Relaxed structures: BaAg2IrF8

In BaAg2IrF8, every Ba atom was replaced by Sr or Pb. Each began in the structure of BaAg2IrF8, and the atoms and the lattice relaxed within its symmetry.

BaAg2IrF8 (P2/m), spin-polarized, relaxed in PBEsol (VASP):
{"group": "P2/m", "cell": {"a": 4.414, "b": 7.608, "c": 5.472, "beta": 97.28}, "sites": [["Ag", "2i", 0, 0.2538, 0], ["Ba", "1g", 0.5, 0, 0.5], ["F", "2m", 0.0303, 0, 0.7593], ["F", "2n", 0.1176, 0.5, 0.2776], ["F", "4o", 0.4058, 0.3067, 0.7193], ["Ir", "1h", 0.5, 0.5, 0.5]]}

SrAg2IrF8 (P2/m), spin-polarized, relaxed in PBEsol (VASP):
{"group": "P2/m", "cell": {"a": 4.245, "b": 7.427, "c": 5.501, "beta": 96.5}, "sites": [["Ag", "2i", 0, 0.252, 0], ["F", "2m", 0.0122, 0, 0.7476], ["F", "2n", 0.1059, 0.5, 0.2804], ["F", "4o", 0.4165, 0.2955, 0.7157], ["Ir", "1h", 0.5, 0.5, 0.5], ["Sr", "1g", 0.5, 0, 0.5]]}

PbAg2IrF8 (P2/m), spin-polarized, unstable to distortion according to a learned potential, relaxed in PBEsol (VASP):
{"group": "P2/m", "cell": {"a": 4.275, "b": 7.5, "c": 5.482, "beta": 97.31}, "sites": [["Ag", "2i", 0, 0.2523, 0], ["F", "2m", 0.0206, 0, 0.7506], ["F", "2n", 0.1051, 0.5, 0.2784], ["F", "4o", 0.4159, 0.2995, 0.717], ["Ir", "1h", 0.5, 0.5, 0.5], ["Pb", "1g", 0.5, 0, 0.5]]}

SrAg2IrF8 (P2/m), held on the lattice of BaAg2IrF8, spin-polarized, relaxed in r2SCAN (VASP):
{"group": "P2/m", "cell": {"a": 4.41, "b": 7.69, "c": 5.487, "beta": 97.68}, "sites": [["Ag", "2i", 0, 0.2507, 0], ["F", "2m", 0.0103, 0, 0.7482], ["F", "2n", 0.1155, 0.5, 0.2774], ["F", "4o", 0.4104, 0.299, 0.7096], ["Ir", "1h", 0.5, 0.5, 0.5], ["Sr", "1g", 0.5, 0, 0.5]]}

SrAg2IrF8 (P2/m), held on the lattice of BaAg2IrF8, spin-polarized, relaxed in PBEsol (VASP):
{"group": "P2/m", "cell": {"a": 4.415, "b": 7.607, "c": 5.472, "beta": 97.27}, "sites": [["Ag", "2i", 0, 0.2502, 0], ["F", "2m", 0.0016, 0, 0.7476], ["F", "2n", 0.1215, 0.5, 0.2736], ["F", "4o", 0.4051, 0.2982, 0.708], ["Ir", "1h", 0.5, 0.5, 0.5], ["Sr", "1g", 0.5, 0, 0.5]]}
